ZrTaW2N4 (R-3m)

ZrTaW2N4 was built from TiTaNb2N4 (R-3m; itself made from NbN by substitution) by replacing Ti by Zr, then replacing Nb by W.

Method
Structure relaxed by PBEsol in the program VASP. Relaxed separately: the machine-learned potential PET-OMAD-S.

Computing times, on virtual CPUs of a shared server
Method | k-points | One run
PBEsol (VASP) | 13×13×13 | 2.8 min on 4 CPUs
SCAN (VASP) | 13×13×13 | 4.2 min on 8 CPUs
PET-OMAD-S | n/a | under 1 s on 1 CPU
One run is the wall time to compute the 8-atom cell from scratch, at fixed geometry with those k-points, plus any analysis of its bands, orbitals and charges, which differs between methods.

A machine-learned potential finds that this structure, once disturbed, distorts and gains at least 130 meV per atom. The density of states is a broadened average over interpolated bands, and can be 20% or more from the value at the Fermi level itself.

Structure
The crystal is trigonal (R-3m). Its primitive cell in JSON:
{"lattice_angstrom": [[-3.1337, 0.0, 0.0], [1.5669, -2.7139, 0.0], [1.5669, 0.9046, 9.909]], "species": ["N", "N", "N", "N", "Zr", "W", "W", "Ta"], "fractional": [[0.7469, 0.8734, 0.6203], [0.2531, 0.1266, 0.3797], [0.7578, 0.3789, 0.1366], [0.2422, 0.6211, 0.8634], [0.0, 0.0, 0.0], [0.5022, 0.7511, 0.2533], [0.4978, 0.2489, 0.7467], [0.0, 0.5, 0.5]]}

Properties
Property | PBEsol | PET-OMAD-S
Formation energy (eV/atom) | −0.747 | −0.755
Volume per atom (Å³) | 10.53 | 10.49
Density of states at E_F (states/eV per atom) | 0.48 | n/a

It has no band gap in PBEsol.

Stability
At 0 K, PET-OMAD-S finds it unstable, with imaginary vibration at the zone centre (down to 96i cm⁻¹).